Crystal record: ScZr4Zn (Cmmm)

This crystal was built from ScZr4In (Cmmm) by replacing In by Mg, then replacing Mg by Zn.

The geometry is from r2SCAN (500 eV cutoff) under symmetry constraints. Values from the hybrid HSE12s and PBEsol follow a separate relaxation.

Computing times, on virtual CPUs of a shared Intel Xeon server
Method | k-points | One run
r2SCAN | 9×9×9 | 3.4 min on 1 CPU
PBEsol | 9×9×9 | 2.4 min on 1 CPU
HSE12s | 7×7×7 | 93 s on 6 CPUs
One run is the wall time to compute the 6-atom cell from scratch, at fixed geometry with those k-points, plus any analysis of its bands, orbitals and charges, which differs between methods.

HSE12s tends to make a metal's bands too wide and its moments too large, so a GGA is often nearer to measurement. HSE12s is a refit of the screened hybrid HSE06, with more exact exchange of half the range. The density of states is a broadened average over interpolated bands, and can be 20% or more from the value at the Fermi level itself.

Property | Method and value
Formation energy (eV/atom) | r2SCAN gives −0.060, PBEsol gives −0.071
Volume per atom (Å³) | r2SCAN gives 21.77, HSE12s gives 22.20, PBEsol gives 20.85
Bulk modulus (GPa) | PBEsol gives 87
Density of states at E_F (states/eV per atom) | r2SCAN gives 1.09, HSE12s gives 0.88, PBEsol gives 1.11
Shear modulus (GPa) | PBEsol gives 29
Debye temperature from elasticity (K) | PBEsol gives 261
Highest phonon at Γ (cm⁻¹) | r2SCAN gives 207, PBEsol gives 209

It has no band gap in r2SCAN, and the states at the Fermi level are mainly Zr d. It has none in HSE12s either. The machine-learned potential PET-OMat-S has no result, as it relaxes the parent to another structure.

At 0 K, r2SCAN finds no imaginary vibration at the zone centre.

The crystal is orthorhombic (Cmmm). Its primitive cell in POSCAR format:
ScZr4Zn
1.0
2.325 -7.4145 0
2.325 7.4145 0
0 0 3.7881
Sc Zr Zn
1 4 1
Direct
0 0 0
0.6507 0.3493 0
0.3493 0.6507 0
0.8188 0.1812 0.5
0.1812 0.8188 0.5
0.5 0.5 0.5